Relaxed structures from a DFT study of Ir on Si's site in Si3N4 (P31c)

They can include metastable forms and reference structures, such as a clean host or a free molecule. Learned potentials proposed many of the starting structures, and made any amorphous part.

A periodic cell (IrN96Si71, atomic moments summing to 0.8 μB), relaxed in r2SCAN:
168
Lattice="0 13.4278 0 11.6288 6.7139 0 -3.8763 6.7139 -11.2395" pbc="T T T"
Si 7.552 19.762 -11.216
Si 2.529 23.569 -11.237
N -2.865 8.942 -11.083
N 5.18 18.093 -11.06
N 1.258 11.313 -11.02
N 5.302 13.353 -11.024
N -2.423 13.544 -10.972
N 1.211 15.567 -11.024
N -2.618 18.012 -11.027
N 1.427 20.121 -11.021
N 5.075 22.274 -11.025
N 2.721 9.327 -9.704
N -1.658 11.131 -9.709
N 2.853 13.116 -9.706
N -1.145 16.059 -9.711
N 2.187 17.825 -9.708
N -1.03 19.844 -9.714
N 6.739 19.867 -9.689
N 6.068 24.523 -9.706
Si 1.324 12.304 -9.595
Si 6.121 12.83 -9.591
Si -1.617 12.882 -9.588
N 0.016 13.434 -9.587
N 7.766 13.386 -9.603
Si 0.321 15.136 -9.598
Si -2.545 18.996 -9.602
Si 5.218 19.005 -9.621
Si 2.258 19.559 -9.6
N 3.888 20.132 -9.595
Si 4.193 21.832 -9.598
Si 8.044 15.077 -9.543
N 6.536 15.865 -9.539
N 0.007 8.948 -8.756
N 3.843 15.655 -8.715
N 7.763 22.383 -8.733
Si -0.215 7.26 -8.431
Si 1.578 9.601 -8.432
Si -1.334 9.989 -8.432
Si 3.652 13.964 -8.421
Si -2.292 16.317 -8.434
Si 5.396 16.304 -8.373
Si 2.506 16.702 -8.424
Si 7.54 20.702 -8.408
Si 6.403 23.406 -8.427
N -2.597 8.81 -8.223
N 1.207 11.288 -8.213
N -2.449 13.447 -8.2
N 5.29 13.423 -8.201
N 1.229 15.547 -8.201
N -2.655 18.001 -8.21
N 5.087 18.005 -8.213
N 1.427 20.16 -8.215
N 5.124 22.249 -8.212
N -1.02 7.016 -6.897
N 2.182 9.024 -6.899
N -1.159 10.802 -6.902
N 6.595 10.805 -6.898
N 2.839 13.72 -6.892
N -1.681 15.74 -6.904
N 2.71 17.531 -6.898
N 6.725 20.444 -6.891
Si 2.244 7.29 -6.786
Si 0.314 11.724 -6.788
Si 8.066 11.724 -6.794
N -0.001 13.425 -6.78
N 7.751 13.427 -6.794
Si -1.628 14.007 -6.782
Si 6.113 13.996 -6.779
Si 1.314 14.548 -6.784
Si 9.077 14.538 -6.786
N 6.019 15.728 -6.849
Si 4.188 18.444 -6.794
N 3.874 20.143 -6.783
Si 5.193 21.261 -6.787
N 3.873 11.185 -5.935
N 0.004 17.905 -5.931
N 7.747 17.889 -5.935
Si -0.218 6.162 -5.615
Si 2.525 10.15 -5.624
Si 5.447 10.536 -5.621
Si 3.65 12.869 -5.615
Si -1.349 16.87 -5.634
Si 6.39 16.861 -5.604
Si 1.572 17.25 -5.62
Si 9.321 17.237 -5.63
Si 7.525 19.577 -5.624
N 1.424 6.692 -5.395
N 5.083 8.848 -5.405
N 1.246 11.311 -5.404
N 9.005 11.32 -5.415
N 5.294 13.391 -5.395
N 1.207 15.562 -5.4
N 8.957 15.552 -5.41
N 5.11 18.02 -5.406
N 9.169 20.106 -5.411
N -1.178 2.607 -4.117
N -1.026 6.407 -4.082
N 2.72 9.328 -4.097
N 6.056 11.109 -4.087
N 2.841 13.119 -4.081
N 6.594 16.042 -4.078
N 2.186 17.826 -4.085
N 9.957 17.804 -4.111
N 6.708 19.822 -4.103
Si 2.245 6.133 -3.97
N 3.873 6.71 -3.973
Si 4.191 8.411 -3.981
Si 1.309 12.304 -3.981
Si 9.069 12.298 -3.982
Si 6.117 12.839 -3.971
N -0.013 13.422 -3.975
N 7.749 13.42 -3.981
Si 0.293 15.126 -3.988
Si 8.063 15.121 -3.984
Si 5.186 19.013 -3.99
Si 9.99 19.533 -3.999
N 7.71 8.918 -3.198
N 0.012 8.955 -3.142
N 3.881 15.657 -3.142
Si 9.271 9.567 -2.863
Si 7.517 7.235 -2.826
Si -0.212 7.274 -2.816
Si 1.581 9.608 -2.824
Si 6.395 9.973 -2.82
Si 3.649 13.978 -2.808
Si 5.452 16.312 -2.808
Si 2.535 16.688 -2.827
Si 10.283 16.692 -2.823
N 1.43 6.737 -2.578
N 5.109 8.824 -2.588
N 1.213 11.29 -2.598
N 8.95 11.26 -2.623
N 5.287 13.44 -2.586
N 1.234 15.548 -2.606
N 8.994 15.546 -2.606
N 5.105 18.003 -2.602
N 9.13 20.055 -2.617
N 9.803 8.858 -1.395
N 2.787 4.052 -1.287
N 6.726 7.013 -1.28
N 2.212 9.041 -1.298
N 6.611 10.789 -1.286
N 2.833 13.773 -1.258
N 10.61 13.81 -1.28
N 6.057 15.733 -1.276
N 10.473 17.504 -1.282
Si 4.229 5.014 -1.178
N 3.888 6.708 -1.164
Si 9.967 7.188 -1.208
Si 2.269 7.315 -1.166
Si 5.201 7.836 -1.167
Si 0.322 11.7 -1.17
Si 8.099 11.708 -1.175
N -0.006 13.395 -1.17
N 7.753 13.419 -1.187
Si 6.127 13.997 -1.171
Si 1.272 14.547 -1.197
Si 9.05 14.56 -1.179
N 0.205 4.724 -0.407
N 3.888 11.201 -0.323
N 7.75 17.89 -0.316
Si 1.66 3.884 -0.015
Si 7.528 6.148 -0.001
Ir 10.609 10.057 -0.048
Si 2.546 10.155 -0.011
Si 5.463 10.54 -0.009
Si 3.659 12.886 -0.003
Si 9.324 17.245 -0.001

A periodic cell (IrN96Si71, charge +2, atomic moments summing to 0.8 μB), relaxed in r2SCAN:
168
Lattice="0 13.4278 0 11.6288 6.7139 0 -3.8763 6.7139 -11.2395" pbc="T T T"
Si 7.535 19.739 -11.216
N -2.894 8.928 -11.082
N 1.256 11.312 -11.025
N 5.302 13.397 -11.034
N -2.435 13.467 -11.003
N 1.203 15.565 -11.028
N -2.627 18.012 -11.025
N 5.156 18.034 -11.045
N 1.419 20.119 -11.02
N 5.077 22.271 -11.027
N 2.719 9.328 -9.71
N -1.666 11.113 -9.701
N 2.855 13.122 -9.711
N -1.156 16.047 -9.718
N 2.184 17.822 -9.716
N 6.729 19.844 -9.695
N -1.041 19.85 -9.715
N 6.059 24.533 -9.713
Si 1.33 12.3 -9.599
Si 6.111 12.833 -9.599
Si -1.62 12.863 -9.588
N 0.011 13.426 -9.597
N 7.754 13.399 -9.594
Si 0.314 15.134 -9.602
Si -2.55 18.995 -9.602
Si 5.208 19.005 -9.601
Si 2.24 19.552 -9.6
N 3.881 20.128 -9.603
Si 4.188 21.842 -9.601
Si 8.088 15.069 -9.523
N 6.606 16.003 -9.517
N 0.007 8.945 -8.757
N 3.852 15.664 -8.734
N 7.751 22.379 -8.748
Si -0.219 7.26 -8.431
Si 1.577 9.602 -8.436
Si -1.32 9.988 -8.414
Si 3.647 13.971 -8.426
Si -2.303 16.313 -8.445
Si 2.5 16.703 -8.433
Si 7.534 20.701 -8.413
Si 6.397 23.409 -8.434
Si 5.375 16.323 -8.338
N -2.586 8.809 -8.205
N 1.204 11.288 -8.217
N -2.456 13.443 -8.213
N 5.299 13.457 -8.217
N 1.231 15.542 -8.211
N -2.667 17.998 -8.213
N 5.076 18.014 -8.202
N 1.422 20.155 -8.216
N 5.12 22.247 -8.218
N -1.02 7.011 -6.897
N 2.18 9.026 -6.903
N -1.157 10.804 -6.893
N 6.588 10.806 -6.906
N 2.843 13.726 -6.897
N -1.69 15.739 -6.916
N 6.028 15.731 -6.85
N 2.706 17.524 -6.903
N 6.72 20.444 -6.897
Si 2.232 7.298 -6.789
Si 0.316 11.722 -6.788
Si 8.059 11.718 -6.794
N -0.004 13.425 -6.788
N 7.752 13.428 -6.783
Si -1.634 14.008 -6.792
Si 6.114 13.997 -6.776
Si 1.316 14.547 -6.791
Si 9.086 14.534 -6.767
Si 4.172 18.442 -6.779
N 3.869 20.146 -6.786
Si 5.196 21.267 -6.789
N 3.87 11.186 -5.94
N 0 17.902 -5.941
N 7.746 17.891 -5.937
Si -1.351 16.869 -5.651
Si -0.217 6.156 -5.622
Si 2.522 10.152 -5.628
Si 5.442 10.538 -5.628
Si 3.645 12.869 -5.617
Si 6.395 16.867 -5.599
Si 1.566 17.245 -5.625
Si 9.318 17.24 -5.625
Si 7.526 19.579 -5.63
N 1.422 6.688 -5.401
N 5.08 8.848 -5.408
N 1.245 11.312 -5.405
N 8.999 11.314 -5.414
N 5.292 13.392 -5.4
N 1.205 15.559 -5.406
N 8.956 15.554 -5.401
N 5.109 18.021 -5.404
N 9.17 20.108 -5.417
N -1.028 6.402 -4.09
N 2.712 9.326 -4.101
N 6.052 11.108 -4.091
N 2.841 13.119 -4.082
N -1.18 16.031 -4.132
N 6.592 16.044 -4.077
N 2.183 17.823 -4.092
N 9.946 17.809 -4.103
N 6.711 19.821 -4.107
Si 2.238 6.126 -3.978
N 3.87 6.708 -3.981
Si 4.182 8.416 -3.987
Si 1.312 12.301 -3.981
Si 9.071 12.302 -3.99
Si 6.107 12.836 -3.974
N -0.014 13.421 -3.979
N 7.744 13.421 -3.967
Si 0.294 15.126 -3.996
Si 8.059 15.129 -3.977
Si 5.19 19.012 -3.987
Si 9.989 19.536 -4.005
N 7.704 8.924 -3.193
N 0.005 8.948 -3.137
N 3.877 15.657 -3.138
Si 9.257 9.583 -2.911
Si 7.508 7.24 -2.831
Si -0.216 7.268 -2.826
Si 1.576 9.601 -2.825
Si 6.378 9.973 -2.827
Si 3.65 13.977 -2.812
Si 5.448 16.309 -2.808
Si 2.531 16.686 -2.836
Si 10.28 16.691 -2.821
N 1.421 6.724 -2.585
N 5.099 8.823 -2.594
N 1.213 11.284 -2.6
N 8.954 11.267 -2.621
N 5.289 13.44 -2.585
N 1.227 15.55 -2.606
N 8.994 15.538 -2.598
N 5.097 18.001 -2.602
N 9.136 20.092 -2.622
N 9.888 8.903 -1.441
N 2.765 4.059 -1.289
N 6.722 7.018 -1.287
N 2.198 9.031 -1.293
N 6.6 10.784 -1.289
N 2.834 13.774 -1.26
N 10.603 13.767 -1.286
N 6.065 15.732 -1.277
N 10.47 17.507 -1.284
Si 4.224 5.009 -1.179
N 3.881 6.705 -1.172
Si 9.988 7.183 -1.223
Si 2.258 7.306 -1.179
Si 5.196 7.838 -1.171
Si 0.323 11.689 -1.173
Si 8.076 11.689 -1.191
N 0.001 13.39 -1.173
N 7.757 13.407 -1.171
Si 6.115 14 -1.167
Si 1.28 14.537 -1.209
Si 9.061 14.557 -1.177
N 0.146 4.633 -0.344
N 3.877 11.198 -0.322
N 7.755 17.9 -0.322
Si 1.678 3.856 -0.001
Si 7.526 6.158 -0.009
Ir 10.552 10 -0.021
Si 2.536 10.15 -0.011
Si 5.448 10.537 -0.012
Si 3.649 12.882 -0.002
Si 6.41 16.862 -0.003
Si 9.322 17.244 -0.008

A periodic cell (IrN96Si71, charge -5), relaxed in r2SCAN:
168
Lattice="0 13.4278 0 11.6288 6.7139 0 -3.8763 6.7139 -11.2395" pbc="T T T"
Si -1.309 16.839 -11.231
Si 1.594 17.248 -11.231
Si 2.55 23.586 -11.221
N 5.059 18.052 -11.067
N -2.51 8.821 -10.966
N 1.269 11.314 -11.006
N 5.338 13.318 -11.037
N -2.44 13.483 -10.989
N 1.225 15.555 -11.014
N -2.605 17.934 -10.993
N 1.44 20.119 -11.027
N 5.089 22.28 -11.026
N 2.743 9.335 -9.692
N -1.632 11.127 -9.727
N 2.871 13.127 -9.71
N -1.128 16.023 -9.696
N 2.182 17.822 -9.685
Si 5.219 18.951 -9.671
N -0.988 19.789 -9.695
N 6.744 19.819 -9.713
N 6.088 24.53 -9.701
Si 1.346 12.312 -9.592
Si -1.615 12.851 -9.609
Si 6.157 12.866 -9.615
N 0.026 13.425 -9.584
N 7.795 13.416 -9.565
Si 0.348 15.12 -9.578
Si 8.068 15.161 -9.633
N 6.639 15.989 -9.607
Si -2.543 19.011 -9.627
Si 2.275 19.558 -9.614
N 3.9 20.134 -9.583
Si 4.212 21.821 -9.607
N 0.034 8.949 -8.743
N 3.891 15.665 -8.709
N 7.765 22.365 -8.746
Si -1.332 9.988 -8.466
Si 5.505 16.314 -8.468
Si 7.547 20.667 -8.45
Si -0.206 7.258 -8.446
Si 1.593 9.604 -8.426
Si 3.671 13.983 -8.421
Si -2.293 16.31 -8.443
Si 2.549 16.697 -8.41
Si 6.42 23.407 -8.438
N -2.579 8.827 -8.22
N 1.244 11.294 -8.204
N -2.432 13.447 -8.205
N 5.302 13.422 -8.205
N 1.263 15.54 -8.192
N -2.665 17.994 -8.237
N 5.086 18.006 -8.218
N 1.447 20.165 -8.218
N 5.137 22.252 -8.215
N -1.003 7.03 -6.904
N 2.199 9.024 -6.892
N -1.133 10.813 -6.917
N 6.605 10.807 -6.907
N 2.842 13.734 -6.891
N -1.686 15.754 -6.912
N 6.039 15.758 -6.852
N 2.724 17.525 -6.875
N 6.747 20.461 -6.897
Si 2.26 7.288 -6.789
Si 0.331 11.736 -6.789
Si 8.068 11.754 -6.834
N 0.013 13.429 -6.786
N 7.759 13.454 -6.811
Si -1.61 14.02 -6.779
Si 6.124 14.029 -6.8
Si 9.088 14.566 -6.819
Si 4.206 18.435 -6.799
N 3.891 20.145 -6.778
Si 5.211 21.264 -6.793
Si 1.312 14.58 -6.719
N 3.879 11.181 -5.983
N 7.78 17.927 -5.959
N 0.013 17.928 -5.948
Si -0.213 6.172 -5.622
Si 2.531 10.164 -5.624
Si 5.453 10.556 -5.629
Si 3.657 12.871 -5.624
Si -1.347 16.889 -5.627
Si 6.421 16.899 -5.63
Si 1.558 17.216 -5.599
Si 9.352 17.269 -5.637
Si 7.562 19.61 -5.617
N 9.017 11.381 -5.477
N 1.436 6.703 -5.396
N 5.096 8.858 -5.411
N 1.244 11.303 -5.399
N 5.295 13.405 -5.43
N 1.126 15.581 -5.365
N 9.005 15.58 -5.427
N 5.152 18.068 -5.401
N 9.204 20.118 -5.401
N -1.244 2.692 -4.126
N -1.038 6.428 -4.102
N 2.734 9.332 -4.101
N 6.017 11.149 -4.097
Si 9.011 12.376 -4.058
N 2.875 13.067 -4.108
N 7.705 13.507 -4.06
N 6.705 16.163 -4.077
N 2.202 17.828 -4.082
N 9.954 17.823 -4.091
N 6.76 19.869 -4.089
Si 2.262 6.128 -3.975
N 3.894 6.72 -3.974
Si 4.207 8.422 -3.979
Si 1.317 12.326 -3.966
Si 6.07 12.9 -3.963
Si 8.1 15.166 -4.006
Si 5.238 19.052 -3.972
N 0.006 13.431 -3.948
Si 10.023 19.576 -3.943
Si 0.199 15.199 -3.64
N 7.716 8.988 -3.196
N 4.083 15.746 -3.227
N 0.027 8.931 -3.146
Si 2.689 16.678 -2.857
Si -0.221 7.248 -2.8
Si 7.592 7.319 -2.8
Si 1.592 9.594 -2.816
Si 9.275 9.745 -2.771
Si 6.403 10.021 -2.822
Si 3.468 14.14 -2.827
N 1.819 15.197 -2.827
Si 5.576 16.382 -2.799
Si 10.306 16.684 -2.818
N 8.723 11.412 -2.74
N 1.44 6.74 -2.596
N 5.115 8.841 -2.59
N 1.219 11.261 -2.599
N 5.239 13.506 -2.607
N 9.029 15.528 -2.611
N 5.174 18.066 -2.569
N 9.196 20.171 -2.58
N -0.239 1.969 -1.928
N 2.794 4.052 -1.303
N 6.748 7.033 -1.281
N 2.225 9.017 -1.291
N 6.55 10.83 -1.291
N 10.611 13.743 -1.273
N 6.101 15.766 -1.261
N 10.499 17.436 -1.271
Si 4.217 5.006 -1.163
N 3.896 6.712 -1.16
Si 2.256 7.284 -1.153
Si 10.102 7.434 -1.161
Si 5.218 7.838 -1.171
Si 8.057 11.73 -1.179
N 7.726 13.464 -1.199
N 2.846 13.711 -1.241
Si 6.097 14.014 -1.207
Si 9.069 14.537 -1.174
Si 1.191 14.585 -1.208
Si 0.336 11.653 -1.135
N 0.025 13.261 -1.012
Ir 10.083 9.647 -0.718
N 0.119 4.526 -0.42
N 3.898 11.171 -0.288
N 7.762 17.902 -0.311
Si 1.559 3.798 -0.029
Si 7.585 6.18 -0.008
Si 11.432 12.802 -0.02
Si 3.666 12.878 -0.022
Si 9.341 17.262 0.001

A periodic cell (IrN96Si71, charge -4, atomic moments summing to 0.8 μB), relaxed in r2SCAN:
168
Lattice="0 13.4278 0 11.6288 6.7139 0 -3.8763 6.7139 -11.2395" pbc="T T T"
Si -2.334 10.503 -11.232
Si 1.623 17.244 -11.233
Si 7.505 19.519 -11.227
Si 2.525 23.584 -11.232
Si 5.467 24.034 -11.2
N 5.312 13.322 -11.116
N -2.575 17.969 -11.054
N -2.414 8.786 -11.01
N 1.24 11.311 -11.017
N -2.466 13.451 -11.01
N 1.228 15.556 -11.016
N 5.108 18.21 -11.048
N 1.456 20.107 -11.03
N 5.086 22.314 -11.021
Ir 6.378 16.557 -10.592
N 2.717 9.343 -9.7
N -1.644 11.125 -9.717
N 2.843 13.13 -9.715
N 7.914 13.349 -9.688
Si 8.044 15.125 -9.676
N -1.142 16.04 -9.718
N 2.184 17.827 -9.683
N -0.942 19.759 -9.711
N 6.728 19.871 -9.689
N 6.086 24.622 -9.702
Si 1.32 12.313 -9.603
Si -1.64 12.85 -9.616
Si 6.173 13.159 -9.583
N 0.001 13.432 -9.59
Si 0.329 15.127 -9.59
Si -2.488 18.96 -9.629
Si 5.224 18.979 -9.581
Si 2.285 19.567 -9.591
N 3.889 20.174 -9.553
Si 4.203 21.853 -9.597
N 6.318 14.979 -9.304
N 0.004 8.946 -8.738
N 7.748 22.4 -8.743
N 3.842 15.651 -8.642
Si -1.366 9.981 -8.46
Si 5.496 16.336 -8.505
Si 6.394 23.475 -8.467
Si -0.214 7.253 -8.443
Si 1.567 9.608 -8.434
Si 3.651 13.955 -8.393
Si -2.303 16.307 -8.445
Si 2.536 16.703 -8.391
Si 7.527 20.711 -8.442
N -2.64 8.844 -8.239
N 1.209 11.296 -8.213
N -2.454 13.464 -8.221
N 1.217 15.56 -8.189
N -2.624 17.988 -8.213
N 4.987 18.048 -8.153
N 1.434 20.172 -8.208
N 5.123 22.291 -8.207
N 5.183 13.238 -8.083
N -1.043 7.025 -6.913
N 2.176 9.042 -6.894
N -1.166 10.803 -6.911
N 6.611 10.799 -6.894
N 2.794 13.706 -6.878
N -1.689 15.738 -6.91
N 2.672 17.551 -6.859
N 6.727 20.471 -6.894
Si 2.241 7.308 -6.781
Si 0.303 11.724 -6.796
Si 8.063 11.747 -6.827
N -0.016 13.424 -6.783
N 7.72 13.441 -6.827
Si -1.641 14.005 -6.796
Si 6.074 14.039 -6.819
Si 1.295 14.555 -6.777
Si 9.035 14.563 -6.839
N 6.002 15.775 -6.84
Si 4.151 18.461 -6.755
Si 5.193 21.285 -6.795
N 3.864 20.178 -6.733
N 3.881 11.188 -5.919
N -0.014 17.919 -5.944
N 7.732 17.907 -5.912
Si -0.239 6.177 -5.627
Si 2.527 10.165 -5.622
Si 5.464 10.547 -5.625
Si 3.659 12.881 -5.629
Si -1.366 16.882 -5.644
Si 6.363 16.875 -5.607
Si 9.31 17.241 -5.641
Si 1.542 17.251 -5.603
Si 7.515 19.596 -5.623
N 1.408 6.705 -5.398
N 5.09 8.861 -5.398
N 1.24 11.315 -5.407
N 8.996 11.342 -5.437
N 5.289 13.428 -5.384
N 1.186 15.565 -5.392
N 8.95 15.557 -5.423
N 5.094 18.047 -5.369
N 9.166 20.107 -5.419
N -1.172 2.637 -4.135
N -1.035 6.418 -4.091
N 2.717 9.331 -4.098
N 6.067 11.12 -4.087
N 2.846 13.117 -4.094
N 6.6 16.071 -4.061
N 2.165 17.829 -4.075
N 9.964 17.799 -4.12
N 6.705 19.853 -4.095
Si 2.232 6.137 -3.972
N 3.862 6.722 -3.954
Si 4.195 8.422 -3.975
Si 1.31 12.309 -3.979
Si 9.06 12.303 -3.993
Si 6.124 12.858 -3.987
N -0.016 13.423 -3.988
N 7.751 13.437 -4.004
Si 0.28 15.136 -3.96
Si 8.066 15.136 -3.987
Si 5.186 19.034 -3.962
Si 9.986 19.533 -3.997
N 7.755 8.94 -3.166
N 0.006 8.943 -3.13
N 3.88 15.669 -3.125
Si -0.233 7.258 -2.793
Si 7.548 7.257 -2.816
Si 1.574 9.594 -2.819
Si 9.349 9.592 -2.793
Si 6.432 9.985 -2.813
Si 3.66 13.973 -2.82
Si 5.447 16.328 -2.797
Si 2.519 16.699 -2.795
Si 10.285 16.699 -2.811
N 1.416 6.737 -2.591
N 5.125 8.836 -2.592
N 1.211 11.277 -2.607
N 8.934 11.287 -2.636
N 5.307 13.455 -2.599
N 1.27 15.511 -2.607
N 9.007 15.544 -2.604
N 5.089 18.017 -2.58
N 9.136 20.044 -2.624
N 10.005 8.916 -1.443
N 2.724 4.1 -1.283
N 6.721 7.012 -1.289
N 2.22 9.012 -1.307
N 6.619 10.805 -1.285
N 2.872 13.673 -1.306
N 10.608 13.754 -1.265
N 6.042 15.747 -1.265
N 10.483 17.512 -1.282
Si 4.178 5.008 -1.159
N 3.879 6.715 -1.159
Si 2.238 7.279 -1.157
Si 10.012 7.282 -1.236
Si 5.201 7.834 -1.17
Si 0.331 11.713 -1.16
Si 8.113 11.741 -1.17
N 0.032 13.398 -1.198
N 7.752 13.462 -1.217
Si 6.137 14.012 -1.177
Si 1.345 14.533 -1.158
Si 9.077 14.565 -1.155
N 0.051 4.48 -0.322
N 3.924 11.162 -0.337
N 7.738 17.895 -0.319
Si 7.55 6.159 -0.008
Si 2.574 10.125 -0.028
Si 3.698 12.85 -0.021

A periodic cell (IrN48Si35, charge +2, net moment 1 μB), relaxed in HSE06:
84
Lattice="3.8763 -6.7139 5.6197 -7.7525 0 5.6197 -3.8763 -6.7139 -5.6197" pbc="T T T"
N -3.871 -6.744 -3.97
N -2.649 -8.877 -2.618
N -6.322 -6.679 -2.585
N -2.583 -4.611 -2.593
N -1.731 -11.223 -1.407
N -5.01 -9.36 -1.279
N -1.018 -6.392 -1.284
N -1.15 -2.625 -1.269
Si -3.56 -8.435 -1.23
N -3.855 -6.735 -1.167
N -8.793 -6.362 -1.246
Si -2.553 -5.593 -1.155
N -5.567 -4.417 -1.232
Si -5.499 -6.153 -1.148
Ir -1.068 -10.126 -0.012
Si -6.171 -9.601 -0.003
Si -7.972 -7.262 0.005
Si -0.19 -7.099 0.023
Si -5.205 -3.275 0.025
Si -2.3 -2.893 0.006
N -2.554 -8.87 0.182
N -6.324 -6.751 0.226
N -2.667 -4.582 0.216
N -5.526 -9.033 1.522
N -8.789 -6.994 1.527
N -1.03 -7.029 1.524
N -5.02 -4.107 1.538
N -1.688 -2.323 1.538
Si -10.293 -7.854 1.623
Si -5.497 -7.301 1.645
N -3.861 -6.733 1.636
Si -3.555 -5.022 1.644
Si -1.638 -0.599 1.649
Si 0.347 -11.796 1.715
N -1.156 -10.865 1.692
Si -2.549 -7.838 1.668
N -0.032 -4.508 2.441
N -3.889 -11.203 2.502
N -7.731 -4.479 2.489
Si 1.521 -3.85 2.717
Si -4.101 -12.885 2.825
Si -5.23 -10.163 2.794
Si -7.955 -6.159 2.797
Si -0.233 -6.179 2.827
Si -6.159 -3.827 2.803
Si -1.359 -3.461 2.799
Si -9.059 -3.439 2.828
Si -2.37 -10.556 2.915
N -6.526 -11.296 3.02
N -2.654 -8.861 3.03
N 1.398 -6.751 3.012
N -6.322 -6.708 3.034
N -2.627 -4.616 3.028
N -6.541 -2.148 3.022
N -4.984 -9.36 4.335
N -5.541 -4.398 4.325
Si -6.474 -12.316 4.407
N -1.026 -6.419 4.35
Si 2.248 -6.248 4.419
Si -5.477 -6.12 4.435
Si -3.527 -8.401 4.464
N -3.861 -6.717 4.454
Si -2.549 -5.589 4.458
Si -7.418 -1.732 4.453
N 0.01 -8.956 5.312
N -7.609 -8.796 5.288
N -3.861 -2.228 5.304
Si -6.063 -9.57 5.624
Si -0.222 -7.274 5.632
Si -5.2 -3.277 5.598
N -6.817 -11.191 5.763
N -2.607 -8.824 5.842
N -6.294 -6.683 5.85
N 1.43 -6.747 5.838
N -2.665 -4.57 5.834
N -6.483 -2.127 5.83
N -5.04 -4.111 7.121
N -5.526 -9.034 7.155
N -1.018 -7.022 7.167
Si -3.566 -5.011 7.244
Si -2.547 -7.837 7.27
Si -5.48 -7.286 7.259
N -3.862 -6.713 7.275
N -3.867 -6.75 10.074

A periodic cell (IrN48Si35, charge +1), relaxed in HSE06:
84
Lattice="3.8763 -6.7139 5.6197 -7.7525 0 5.6197 -3.8763 -6.7139 -5.6197" pbc="T T T"
N -3.874 -6.742 -3.977
N -2.665 -8.876 -2.615
N -6.328 -6.682 -2.588
N -2.581 -4.613 -2.594
N -1.725 -11.234 -1.431
N -5.021 -9.346 -1.282
N -1.014 -6.377 -1.283
N -1.152 -2.626 -1.269
Si -3.532 -8.446 -1.172
N -3.862 -6.73 -1.175
N -8.792 -6.366 -1.249
Si -5.497 -6.15 -1.155
Si -2.556 -5.598 -1.156
N -5.582 -4.412 -1.23
Ir -1.05 -10.168 -0.02
Si -6.172 -9.595 -0.007
Si -7.974 -7.26 0.006
Si -0.224 -7.134 0.028
Si -5.213 -3.274 0.023
Si -2.305 -2.893 0.006
N -2.57 -8.836 0.189
N -6.327 -6.747 0.223
N -2.673 -4.58 0.216
N -5.559 -9.03 1.531
N -8.792 -6.997 1.53
N -1.035 -7.016 1.54
N -5.02 -4.103 1.538
N -1.692 -2.321 1.535
Si -10.301 -7.856 1.634
Si -2.551 -7.866 1.617
Si -5.498 -7.298 1.643
N -3.866 -6.733 1.637
Si -3.556 -5.029 1.644
Si -1.639 -0.596 1.648
Si 0.334 -11.788 1.715
N -1.141 -10.849 1.711
N -0.037 -4.502 2.446
N -3.885 -11.193 2.504
N -7.733 -4.475 2.482
Si 1.515 -3.842 2.722
Si -4.099 -12.875 2.824
Si -5.229 -10.158 2.793
Si -7.961 -6.155 2.802
Si -0.24 -6.175 2.824
Si -6.162 -3.826 2.801
Si -9.064 -3.44 2.825
Si -1.36 -3.448 2.808
Si -2.359 -10.53 2.903
N -6.522 -11.301 3.02
N -2.655 -8.842 3.035
N 1.387 -6.762 3.013
N -6.325 -6.699 3.031
N -2.631 -4.609 3.03
N -6.542 -2.145 3.023
N -4.983 -9.357 4.335
N -5.551 -4.396 4.326
Si -6.471 -12.316 4.415
N -1.028 -6.407 4.357
Si 2.244 -6.239 4.41
Si -5.493 -6.122 4.442
Si -3.528 -8.395 4.456
N -3.872 -6.71 4.461
Si -2.557 -5.586 4.456
Si -7.421 -1.729 4.454
N 0.005 -8.953 5.315
N -7.618 -8.812 5.297
N -3.867 -2.226 5.301
Si -6.075 -9.569 5.618
Si -0.225 -7.269 5.631
Si -5.204 -3.274 5.597
N -6.783 -11.208 5.772
N -2.611 -8.817 5.844
N -6.314 -6.691 5.848
N 1.429 -6.747 5.834
N -2.673 -4.567 5.834
N -6.485 -2.123 5.83
N -5.046 -4.105 7.118
N -5.525 -9.036 7.151
N -1.023 -7.015 7.168
Si -3.572 -5.006 7.247
Si -2.553 -7.832 7.269
Si -5.496 -7.288 7.254
N -3.872 -6.71 7.275
N -3.87 -6.749 10.071
